Relaxed structures: RbCOF3

In RbCOF3, every O atom was replaced by S or Se. Each began in the structure of RbCOF3, and the atoms and the lattice relaxed within its symmetry.

RbCOF3 (P21/c), relaxed in PBEsol:
{"group": "P2_1/c", "cell": {"a": 5.71, "b": 7.413, "c": 8.963, "beta": 91.33}, "sites": [["C", "4e", 0.2616, 0.7033, 0.4257], ["F", "4e", 0.0425, 0.7006, 0.9155], ["F", "4e", 0.2218, 0.564, 0.3194], ["F", "4e", 0.241, 0.6125, 0.562], ["O", "4e", 0.4381, 0.7042, 0.9094], ["Rb", "4e", 0.2772, 0.1573, 0.3256]]}

RbCSeF3 (P21/c), relaxed in r2SCAN:
{"group": "P2_1/c", "cell": {"a": 5.856, "b": 9.549, "c": 9.624, "beta": 104.88}, "sites": [["C", "4e", 0.2077, 0.669, 0.5094], ["F", "4e", 0.0075, 0.6832, 0.5577], ["F", "4e", 0.1224, 0.6228, 0.3702], ["F", "4e", 0.3214, 0.556, 0.5815], ["Rb", "4e", 0.2263, 0.127, 0.7066], ["Se", "4e", 0.392, 0.6644, 0.0267]]}
